Orthorhombic Ag5Sn from first principles

This crystal was built from Cu5Si (Amm2) by replacing Cu by Ag, then replacing Si by Sn.

How was it computed?
Structure relaxed by r2SCAN in the program VASP. Relaxed separately: PBEsol (GPAW) and the machine-learned potential PET-MAD-S 1.6.

Computing times, on virtual CPUs of a shared AMD EPYC server
Method | k-points | One run
r2SCAN (VASP) | 14×9×14 | not given
r2SCAN (GPAW) | 14×9×14 | 31 min on 8 CPUs
PBEsol (GPAW) | 14×9×14 | 9 min on 8 CPUs
rMS-RPBEl (VASP) | 14×9×14 | not given
PET-MAD-S 1.6 | n/a | under 1 s on 1 CPU
One run is the wall time to compute the 6-atom cell from scratch, at fixed geometry with those k-points, plus any analysis of its bands, orbitals and charges, which differs between methods.

The density of states is a broadened average over interpolated bands, and can be 20% or more from the value at the Fermi level itself.

Where are the atoms?
The crystal is orthorhombic (Amm2). Its primitive cell in JSON:
{"lattice_angstrom": [[0.0, -3.0614, 0.0], [4.7776, 0.0, 0.0], [0.0, 1.5307, 7.5779]], "species": ["Sn", "Ag", "Ag", "Ag", "Ag", "Ag"], "fractional": [[0.2121, 0.5, 0.4243], [0.9933, 0.0, 0.9865], [0.6582, 0.0, 0.3163], [0.3316, 0.0, 0.6632], [0.8829, 0.5, 0.7658], [0.5418, 0.5, 0.0837]]}

What is known of its stability?
At 0 K, PET-MAD-S 1.6 finds no imaginary vibration in a supercell of 48 atoms. In r2SCAN it is unstable against its elements.

What does the calculation predict?
Formation energy (eV/atom): r2SCAN gives 0.048, PBEsol gives 0.005, PET-MAD-S 1.6 gives 0.049
Volume per atom (Å³): r2SCAN gives 18.47, PBEsol gives 17.76, PET-MAD-S 1.6 gives 18.46
Bulk modulus (GPa): PET-MAD-S 1.6 gives 77
Density of states at E_F (states/eV per atom): r2SCAN gives 0.27, PBEsol gives 0.27

It has no band gap in r2SCAN, and the states at the Fermi level are mainly Ag d, Ag p and Ag s.